Computed properties of YbCu2Sn2 (I4/mmm)

YbCu2Sn2 was modelled from YbCu2Si2 (I4/mmm) by replacing Si by Sn.

Our DFT code relaxed the cell in r2SCAN, with our DFT code's soft PAW datasets, plane waves to 500 eV, Gaussian smearing of 0.1 eV. A copy was also relaxed with the hybrid HSE06 (our DFT code), PBEsol (our DFT code) and r2SCAN+SOC (our DFT code).

Computing times, on virtual CPUs of a shared AMD EPYC server
Method | k-points | One run
r2SCAN (our DFT code) | 11×11×11 | 2 min on 1 CPU
PBEsol (our DFT code) | 11×11×11 | 75 s on 1 CPU
r2SCAN+SOC (our DFT code) | 11×11×11 | 89 s on 6 CPUs
MS-PBEl (VASP) | 11×11×11 | not given
HSE06 (our DFT code) | 9×9×9 | 1.8 min on 12 CPUs
One run is the wall time to compute the 5-atom cell from scratch, at fixed geometry with those k-points, plus any analysis of its bands, orbitals and charges, which differs between methods.

A machine-learned potential finds that this structure, once disturbed, distorts and gains at least 50 meV per atom. HSE06 tends to make a metal's bands too wide and its moments too large, so a GGA is often nearer to measurement. The density of states is a broadened average over interpolated bands, and can be 20% or more from the value at the Fermi level itself. A review of the runs doubts the density of states from PBEsol (our DFT code), r2SCAN (our DFT code) and r2SCAN+SOC (our DFT code), as the average over energy may be far from the value at the Fermi level itself, and can even change the other way.

Property | r2SCAN | HSE06 | PBEsol | r2SCAN+SOC
Formation energy (eV/atom) | −0.308 | −0.311 | −0.299 | −0.308
Volume per atom (Å³) | 20.81 | 21.58 | 20.30 | 20.71
Density of states at E_F (states/eV per atom) | 1.23 | 0.28 | 1.38 | 2.10
Highest phonon at Γ (cm⁻¹) | n/a | n/a | 201 | n/a

It has no band gap in r2SCAN, and the states at the Fermi level are mainly Yb f. It has none in HSE06 either.

At 0 K, r2SCAN finds a vibration that is very soft or unstable.

The crystal is tetragonal (I4/mmm). Its primitive cell in extended XYZ format, in Å:
5
Lattice="-4.3296 0 0 0 4.3296 0 2.1648 -2.1648 -5.5508" pbc="T T T"
Sn -2.165 2.165 -1.397
Sn 0 0 -4.153
Cu -2.165 0 -2.775
Cu 0 2.165 -2.775
Yb 0 0 0